Relaxed structures: Sn3Ge3N8

Biaxial strain was applied to Sn3Ge3N8 in the (0001) plane. Positive strain is tensile. Indices refer to the conventional cell of the ordered crystal (P-6). The atoms and the rest of the lattice relaxed, so that the only stress is the imposed one.

Sn3Ge3N8 (P-6), -1% biaxial strain in the (0001) plane, relaxed in PBEsol (VASP):
{"group": "P-6", "cell": {"a": 8.329, "c": 3.251}, "sites": [["Ge", "3k", 0.4198, 0.1593, 0.5], ["N", "1c", "1/3", "2/3", 0], ["N", "1f", "2/3", "1/3", 0.5], ["N", "3j", 0.3688, 0.0263, 0], ["N", "3k", 0.2816, 0.2747, 0.5], ["Sn", "3j", 0.1472, 0.7527, 0]]}

Sn3Ge3N8 (P-6), -2% biaxial strain in the (0001) plane, relaxed in PBEsol (VASP):
{"group": "P-6", "cell": {"a": 8.245, "c": 3.261}, "sites": [["Ge", "3k", 0.4192, 0.1553, 0.5], ["N", "1c", "1/3", "2/3", 0], ["N", "1f", "2/3", "1/3", 0.5], ["N", "3j", 0.3718, 0.0226, 0], ["N", "3k", 0.2757, 0.2669, 0.5], ["Sn", "3j", 0.1422, 0.7478, 0]]}

Sn3Ge3N8 (P-6), -3% biaxial strain in the (0001) plane, relaxed in PBEsol (VASP):
{"group": "P-6", "cell": {"a": 8.161, "c": 3.272}, "sites": [["Ge", "3k", 0.4185, 0.1519, 0.5], ["N", "1c", "1/3", "2/3", 0], ["N", "1f", "2/3", "1/3", 0.5], ["N", "3j", 0.3742, 0.0199, 0], ["N", "3k", 0.2702, 0.2603, 0.5], ["Sn", "3j", 0.1375, 0.7432, 0]]}

Sn3Ge3N8 (P-6), -3% biaxial strain in the (0001) plane, other dimensions held, relaxed in PBEsol (VASP):
{"group": "P-6", "cell": {"a": 8.161, "c": 3.242}, "sites": [["Ge", "3k", 0.0855, 0.4845, 0.5], ["N", "1a", 0, 0, 0], ["N", "1d", "1/3", "2/3", 0.5], ["N", "3j", 0.042, 0.3514, 0], ["N", "3k", 0.4092, 0.3446, 0.5], ["Sn", "3j", 0.2716, 0.1966, 0]]}
